Y2Ni2Se (R-3m)

The starting structure is a calculated one from the Alexandria database (agm005972513).

Method
We optimised the atoms and lattice with plane-wave r2SCAN in our DFT code, keeping the symmetry. We then ran the hybrid HSE06 (our DFT code) on the result. For comparison we relaxed it with PBEsol (our DFT code) and the machine-learned potential PET-OMat-S.

Computing times, on virtual CPUs of a shared AMD EPYC server
Method | k-points | One run
r2SCAN (our DFT code) | 11×11×11 | 1.9 min on 4 CPUs
r2SCAN (VASP) | 11×11×11 | not given
PBEsol (our DFT code) | 11×11×11 | 51 s on 2 CPUs
r2SCAN+rVV10 (our DFT code) | 11×11×11 | 52 s on 2 CPUs
HSE06 (our DFT code) | 10×10×10 | 3.1 min on 16 CPUs
HISS (our DFT code) | 10×10×10 | 1.8 min on 16 CPUs
PET-OMat-S | n/a | under 1 s on 1 CPU
PBEsol+DMFT (w2dynamics) | 10×10×10 | not given
One run is the wall time to compute the 5-atom cell from scratch, at fixed geometry with those k-points, plus any analysis of its bands, orbitals and charges, which differs between methods. DMFT's k-points and times are for primitive cells, which can have fewer atoms, and one run covers its bands and all the iterations of its loop.

r2SCAN tends to overstate a metal's moments. HSE06 tends to make a metal's bands too wide and its moments too large, so a GGA is often nearer to measurement. The density of states is a broadened average over interpolated bands, and can be 20% or more from the value at the Fermi level itself. The spins were started parallel, and another order may lie lower.

Structure
The crystal is trigonal (R-3m). Its primitive cell in POSCAR format:
Y2Ni2Se
1.0
-3.936 0 0
1.968 -3.4087 0
1.968 1.1362 7.5539
Ni Se Y
2 1 2
Direct
0.339 0.1695 0.5084
0.661 0.8305 0.4916
0 0 0
0.8352 0.4176 0.2529
0.1648 0.5824 0.7471

Stability
At 0 K, PBEsol finds no imaginary vibration at the zone centre.

Properties
Property | r2SCAN | HSE06 | PBEsol | PET-OMat-S
Formation energy (eV/atom) | −1.078 | n/a | −0.992 | −0.986
Spin moment per atom (μB) | 0.12 | 0.12 | 0.06 | n/a
Volume per atom (Å³) | 20.27 | n/a | 19.63 | 20.45
Bulk modulus (GPa) | n/a | n/a | 94 | 80
Density of states at E_F (states/eV per atom) | 0.64 | 0.33 | 0.84 | n/a
Shear modulus (GPa) | n/a | n/a | 37 | 29
Debye temperature from elasticity (K) | n/a | n/a | 297 | 268
Highest phonon at Γ (cm⁻¹) | n/a | n/a | 290 | 272

It has no band gap in r2SCAN, and the states at the Fermi level are mainly Ni d and Y d. It has none in HSE06 or HISS either. Dynamical mean-field theory (PBEsol+DMFT in w2dynamics; U = 8.5 eV and J = 0.93 eV on Ni d; a static U of 3 eV on Se p) describes the paramagnet at 600 K. Such results depend on U and J, and some true Mott insulators stay metals. The paramagnet is a Fermi liquid. It has a mass enhancement of 1.3 and no large unscreened d moment.